Relaxed structures: Hf2CN

In Hf2CN, one Hf atom in 18 was replaced by Ti, Zr or Bi. All runs used one cell of 36 atoms, in which the atoms and the lattice relaxed.

Hf2CN (P-3m1), relaxed in r2SCAN:
{"group": "P-3m1", "cell": {"a": 3.186, "c": 5.502}, "sites": [["C", "1a", 0, 0, 0], ["Hf", "2d", "1/3", "2/3", 0.7553], ["N", "1b", 0, 0, 0.5]]}

Ti substituting for Hf in Hf2CN (P-3m1), 1 in 18, relaxed in r2SCAN:
{"group": "R3m", "cell": {"a": 9.529, "c": 16.461}, "sites": [["C", "9b", 0.2175, 0.1087, 0.1101], ["C", "9b", 0.2221, 0.4441, 0.1107], ["C", "9b", 0.2222, 0.4443, 0.4445], ["Hf", "3a", 0, 0, 0.3622], ["Hf", "3a", 0, 0, 0.6962], ["Hf", "9b", 0.1109, 0.2218, 0.8604], ["Hf", "9b", 0.1109, 0.5555, 0.8589], ["Hf", "9b", 0.111, 0.222, 0.5257], ["Hf", "18c", 0.002, 0.335, 0.6958], ["N", "9b", 0.2198, 0.1099, 0.9451], ["N", "9b", 0.222, 0.4439, 0.9442], ["N", "9b", 0.222, 0.444, 0.2778], ["Ti", "3a", 0, 0, 0.0348]]}

Ti substituting for Hf in Hf2CN (P-3m1), 1 in 18, relaxed in PBEsol:
{"group": "R3m", "cell": {"a": 9.479, "c": 16.325}, "sites": [["C", "9b", 0.2174, 0.1087, 0.1099], ["C", "9b", 0.2221, 0.4442, 0.1108], ["C", "9b", 0.2221, 0.4442, 0.4445], ["Hf", "3a", 0, 0, 0.3619], ["Hf", "3a", 0, 0, 0.6959], ["Hf", "9b", 0.111, 0.2219, 0.8606], ["Hf", "9b", 0.111, 0.2221, 0.5261], ["Hf", "9b", 0.1111, 0.2222, 0.1926], ["Hf", "18c", 0.0019, 0.335, 0.6955], ["N", "9b", 0.219, 0.1095, 0.9453], ["N", "9b", 0.222, 0.444, 0.9442], ["N", "9b", 0.222, 0.444, 0.2778], ["Ti", "3a", 0, 0, 0.0338]]}

Zr substituting for Hf in Hf2CN (P-3m1), 1 in 18, relaxed in r2SCAN:
{"group": "R3m", "cell": {"a": 9.565, "c": 16.517}, "sites": [["C", "9b", 0.2216, 0.4433, 0.7782], ["C", "9b", 0.2221, 0.111, 0.7777], ["C", "9b", 0.2222, 0.4444, 0.1111], ["Hf", "3a", 0, 0, 0.3629], ["Hf", "3a", 0, 0, 0.6962], ["Hf", "9b", 0.1109, 0.5554, 0.8594], ["Hf", "9b", 0.111, 0.222, 0.8594], ["Hf", "9b", 0.111, 0.2221, 0.526], ["Hf", "18c", 0.0002, 0.3335, 0.3629], ["N", "9b", 0.2209, 0.4418, 0.6107], ["N", "9b", 0.222, 0.111, 0.2778], ["N", "9b", 0.2221, 0.111, 0.6111], ["Zr", "3a", 0, 0, 0.0293]]}

Zr substituting for Hf in Hf2CN (P-3m1), 1 in 18, relaxed in PBEsol:
{"group": "R3m", "cell": {"a": 9.515, "c": 16.382}, "sites": [["C", "9b", 0.2217, 0.4435, 0.7782], ["C", "9b", 0.2221, 0.111, 0.7777], ["C", "9b", 0.2222, 0.4443, 0.111], ["Hf", "3a", 0, 0, 0.3625], ["Hf", "3a", 0, 0, 0.6959], ["Hf", "9b", 0.1109, 0.5555, 0.8598], ["Hf", "9b", 0.111, 0.222, 0.5263], ["Hf", "9b", 0.111, 0.2221, 0.8598], ["Hf", "18c", 0, 0.3331, 0.6959], ["N", "9b", 0.2211, 0.4422, 0.6107], ["N", "9b", 0.2221, 0.111, 0.6111], ["N", "9b", 0.2221, 0.1111, 0.2778], ["Zr", "3a", 0, 0, 0.029]]}

Bi substituting for Hf in Hf2CN (P-3m1), 1 in 18, relaxed in r2SCAN:
{"group": "R3m", "cell": {"a": 9.624, "c": 16.638}, "sites": [["Bi", "3a", 0, 0, 0.0358], ["C", "9b", 0.2165, 0.4331, 0.782], ["C", "9b", 0.2202, 0.4405, 0.1101], ["C", "9b", 0.2211, 0.1105, 0.7769], ["Hf", "3a", 0, 0, 0.3637], ["Hf", "3a", 0, 0, 0.6955], ["Hf", "9b", 0.1091, 0.2182, 0.8598], ["Hf", "9b", 0.1092, 0.5546, 0.8617], ["Hf", "9b", 0.11, 0.22, 0.5245], ["Hf", "18c", 0.0028, 0.3352, 0.3623], ["N", "9b", 0.2105, 0.421, 0.6065], ["N", "9b", 0.2212, 0.4423, 0.9451], ["N", "9b", 0.2212, 0.1106, 0.6104]]}

Bi substituting for Hf in Hf2CN (P-3m1), 1 in 18, relaxed in PBEsol:
{"group": "R3m", "cell": {"a": 9.572, "c": 16.503}, "sites": [["Bi", "3a", 0, 0, 0.0353], ["C", "9b", 0.2164, 0.4329, 0.782], ["C", "9b", 0.2205, 0.441, 0.1099], ["C", "9b", 0.2212, 0.1106, 0.7772], ["Hf", "3a", 0, 0, 0.363], ["Hf", "3a", 0, 0, 0.6951], ["Hf", "9b", 0.1088, 0.5544, 0.8619], ["Hf", "9b", 0.1094, 0.2188, 0.8602], ["Hf", "9b", 0.1099, 0.2197, 0.5247], ["Hf", "18c", 0.0028, 0.3355, 0.362], ["N", "9b", 0.2113, 0.4226, 0.6068], ["N", "9b", 0.2213, 0.1106, 0.6104], ["N", "9b", 0.2215, 0.443, 0.9451]]}
